Relaxed structures: InAl4PSb4

In InAl4PSb4 at 1 GPa, every P atom was replaced by N or As. Each began in the structure of InAl4PSb4, and the atoms and the lattice relaxed at 1 GPa within its symmetry.

InAl4PSb4 (I-4), at 1 GPa, relaxed in r2SCAN+rVV10 (VASP):
{"group": "I-4", "cell": {"a": 9.556, "c": 6.056}, "sites": [["Al", "8g", 0.0921, 0.6831, 0.4761], ["In", "2a", 0, 0, 0], ["P", "2c", 0, 0.5, 0.25], ["Sb", "8g", 0.1065, 0.2138, 0.7359]]}

InAl4PSb4 (I-4), at 1 GPa, relaxed in BLYP+D3 (SIESTA):
{"group": "I-4", "cell": {"a": 9.706, "c": 6.149}, "sites": [["Al", "8g", 0.0918, 0.6836, 0.4771], ["In", "2a", 0, 0, 0], ["P", "2c", 0, 0.5, 0.25], ["Sb", "8g", 0.107, 0.2137, 0.7361]]}

InAl4NSb4 (I-4), at 1 GPa, relaxed in HSE06 (VASP):
{"group": "I-4", "cell": {"a": 9.133, "c": 5.808}, "sites": [["Al", "8g", 0.0787, 0.6574, 0.4378], ["In", "2a", 0, 0, 0], ["N", "2c", 0, 0.5, 0.25], ["Sb", "8g", 0.1121, 0.2248, 0.7318]]}

InAl4NSb4 (I-4), at 1 GPa, relaxed in PBEsol (VASP):
{"group": "I-4", "cell": {"a": 9.117, "c": 5.82}, "sites": [["Al", "8g", 0.0788, 0.6573, 0.4366], ["In", "2a", 0, 0, 0], ["N", "2c", 0, 0.5, 0.25], ["Sb", "8g", 0.1122, 0.2255, 0.7315]]}

InAl4NSb4 (I-4), at 1 GPa, relaxed in r2SCAN (VASP):
{"group": "I-4", "cell": {"a": 9.158, "c": 5.831}, "sites": [["Al", "8g", 0.0787, 0.6574, 0.438], ["In", "2a", 0, 0, 0], ["N", "2c", 0, 0.5, 0.25], ["Sb", "8g", 0.112, 0.2245, 0.7319]]}

InAl4NSb4 (I-4), at 1 GPa, relaxed in BLYP+D3 (SIESTA):
{"group": "I-4", "cell": {"a": 9.276, "c": 5.907}, "sites": [["Al", "8g", 0.0779, 0.659, 0.4383], ["In", "2a", 0, 0, 0], ["N", "2c", 0, 0.5, 0.25], ["Sb", "8g", 0.1123, 0.2247, 0.7334]]}

InAl4AsSb4 (I-4), at 1 GPa, relaxed in HSE06 (VASP):
{"group": "I-4", "cell": {"a": 9.642, "c": 6.101}, "sites": [["Al", "8g", 0.0946, 0.6877, 0.4841], ["As", "2c", 0, 0.5, 0.25], ["In", "2a", 0, 0, 0], ["Sb", "8g", 0.1058, 0.2117, 0.7365]]}

InAl4AsSb4 (I-4), at 1 GPa, relaxed in PBEsol (VASP):
{"group": "I-4", "cell": {"a": 9.631, "c": 6.099}, "sites": [["Al", "8g", 0.0946, 0.6877, 0.4835], ["As", "2c", 0, 0.5, 0.25], ["In", "2a", 0, 0, 0], ["Sb", "8g", 0.1055, 0.2116, 0.7367]]}

InAl4AsSb4 (I-4), at 1 GPa, relaxed in r2SCAN (VASP):
{"group": "I-4", "cell": {"a": 9.657, "c": 6.115}, "sites": [["Al", "8g", 0.0944, 0.6875, 0.4837], ["As", "2c", 0, 0.5, 0.25], ["In", "2a", 0, 0, 0], ["Sb", "8g", 0.1059, 0.2118, 0.7365]]}

InAl4AsSb4 (I-4), at 1 GPa, relaxed in r2SCAN+rVV10 (VASP):
{"group": "I-4", "cell": {"a": 9.632, "c": 6.1}, "sites": [["Al", "8g", 0.0945, 0.6875, 0.4834], ["As", "2c", 0, 0.5, 0.25], ["In", "2a", 0, 0, 0], ["Sb", "8g", 0.1058, 0.2119, 0.7363]]}

InAl4AsSb4 (I-4), at 1 GPa, relaxed in BLYP+D3 (SIESTA):
{"group": "I-4", "cell": {"a": 9.787, "c": 6.197}, "sites": [["Al", "8g", 0.0943, 0.6881, 0.4847], ["As", "2c", 0, 0.5, 0.25], ["In", "2a", 0, 0, 0], ["Sb", "8g", 0.1062, 0.2117, 0.7364]]}
